Relaxed structures: Sr2HfGeO6

In Sr2HfGeO6, every Hf atom was replaced by Ti, Zr or Os. Each began in the structure of Sr2HfGeO6, and the atoms and the lattice relaxed within its symmetry.

Sr2TiGeO6 (Fm-3m), relaxed in PBE (GPAW):
{"group": "Fm-3m", "cell": {"a": 7.792}, "sites": [["Ge", "4a", 0, 0, 0], ["O", "24e", 0, 0, 0.2468], ["Sr", "8c", 0.25, 0.25, 0.25], ["Ti", "4b", 0, 0, 0.5]]}

Sr2TiGeO6 (Fm-3m), relaxed in revPBE (VASP):
{"group": "Fm-3m", "cell": {"a": 7.842}, "sites": [["Ge", "4a", 0, 0, 0], ["O", "24e", 0, 0, 0.2468], ["Sr", "8c", 0.25, 0.25, 0.25], ["Ti", "4b", 0, 0, 0.5]]}

Sr2TiGeO6 (Fm-3m), relaxed in r2SCAN (VASP):
{"group": "Fm-3m", "cell": {"a": 7.718}, "sites": [["Ge", "4a", 0, 0, 0], ["O", "24e", 0, 0, 0.2461], ["Sr", "8c", 0.25, 0.25, 0.25], ["Ti", "4b", 0, 0, 0.5]]}

Sr2ZrGeO6 (Fm-3m), relaxed in PBE (GPAW):
{"group": "Fm-3m", "cell": {"a": 7.995}, "sites": [["Ge", "4a", 0, 0, 0], ["O", "24e", 0, 0, 0.2404], ["Sr", "8c", 0.25, 0.25, 0.25], ["Zr", "4b", 0, 0, 0.5]]}

Sr2ZrGeO6 (Fm-3m), relaxed in revPBE (VASP):
{"group": "Fm-3m", "cell": {"a": 8.053}, "sites": [["Ge", "4a", 0, 0, 0], ["O", "24e", 0, 0, 0.2401], ["Sr", "8c", 0.25, 0.25, 0.25], ["Zr", "4b", 0, 0, 0.5]]}

Sr2OsGeO6 (Fm-3m), spin-polarized, unstable to distortion according to a learned potential, relaxed in revPBE (VASP):
{"group": "Fm-3m", "cell": {"a": 7.919}, "sites": [["Ge", "4a", 0, 0, 0], ["O", "24e", 0, 0, 0.2427], ["Os", "4b", 0, 0, 0.5], ["Sr", "8c", 0.25, 0.25, 0.25]]}

Sr2OsGeO6 (Fm-3m), spin-polarized, unstable to distortion according to a learned potential, relaxed in r2SCAN (VASP):
{"group": "Fm-3m", "cell": {"a": 7.789}, "sites": [["Ge", "4a", 0, 0, 0], ["O", "24e", 0, 0, 0.2416], ["Os", "4b", 0, 0, 0.5], ["Sr", "8c", 0.25, 0.25, 0.25]]}

Sr2TiGeO6 (Fm-3m), held on the lattice of Sr2HfGeO6, relaxed in PBE (GPAW):
{"group": "Fm-3m", "cell": {"a": 7.988}, "sites": [["Ge", "4a", 0, 0, 0], ["O", "24e", 0, 0, 0.247], ["Sr", "8c", 0.25, 0.25, 0.25], ["Ti", "4b", 0, 0, 0.5]]}

Sr2TiGeO6 (Fm-3m), held on the lattice of Sr2HfGeO6, relaxed in revPBE (VASP):
{"group": "Fm-3m", "cell": {"a": 8.019}, "sites": [["Ge", "4a", 0, 0, 0], ["O", "24e", 0, 0, 0.2471], ["Sr", "8c", 0.25, 0.25, 0.25], ["Ti", "4b", 0, 0, 0.5]]}

Sr2TiGeO6 (Fm-3m), held on the lattice of Sr2HfGeO6, relaxed in r2SCAN (VASP):
{"group": "Fm-3m", "cell": {"a": 7.894}, "sites": [["Ge", "4a", 0, 0, 0], ["O", "24e", 0, 0, 0.2462], ["Sr", "8c", 0.25, 0.25, 0.25], ["Ti", "4b", 0, 0, 0.5]]}
